Computed properties of Ba2PbRuO6 (C2/m)

The starting structure is that of SrRuO3 (Cmcm), with Sr replaced by Ba and half of the Ru replaced by Pb in one ordered arrangement.

PBE: plane-wave DFT (VASP), gave the structure
MACE-MPA-0: machine-learned potential, relaxed for itself
revTPSS: meta-GGA DFT (VASP), at the PBE geometry

Computing times, on virtual CPUs of a shared server
Method | k-points | One run
PBE (VASP) | 10×10×4 | 4.5 min on 16 CPUs
revTPSS (VASP) | 10×10×4 | 23 min on 8 CPUs
MACE-MPA-0 | n/a | under 1 s on 1 CPU
One run is the wall time to compute the 10-atom cell from scratch, at fixed geometry with those k-points, plus any analysis of its bands, orbitals and charges, which differs between methods.

The density of states is a broadened average over interpolated bands, and can be 20% or more from the value at the Fermi level itself. PBE often misses the gap of magnetic compounds like this one. The spins were started parallel, and another order may lie lower.

data_Ba2PbRuO6
_symmetry_space_group_name_H-M 'C2/m'
_symmetry_Int_Tables_number 12
_cell_length_a 11.079
_cell_length_b 3.378
_cell_length_c 8.051
_cell_angle_alpha 90
_cell_angle_beta 90.09
_cell_angle_gamma 90
loop_
_atom_site_label
_atom_site_fract_x
_atom_site_fract_y
_atom_site_fract_z
O1 0.0601 0 0.7276
O2 0.6316 0 0.0413
O3 0.3902 0 0.5458
Ru1 0 0 0.5
Ba1 0.252 0 0.2662
Pb1 0 0 0

Property | PBE | MACE-MPA-0 | revTPSS
Formation energy (eV/atom) | −1.661 | −1.770 | n/a
Spin moment per atom (μB) | 0.17 | n/a | 0.19
Volume per atom (Å³) | 15.07 | 15.28 | n/a
Bulk modulus (GPa) | n/a | 96 | n/a
Density of states at E_F (states/eV per atom) | 0.33 | n/a | 0.22

It has no band gap in PBE, and the states at the Fermi level are mainly Ru d and O p.

At 0 K, MACE-MPA-0 finds no imaginary vibration in a supercell of 80 atoms.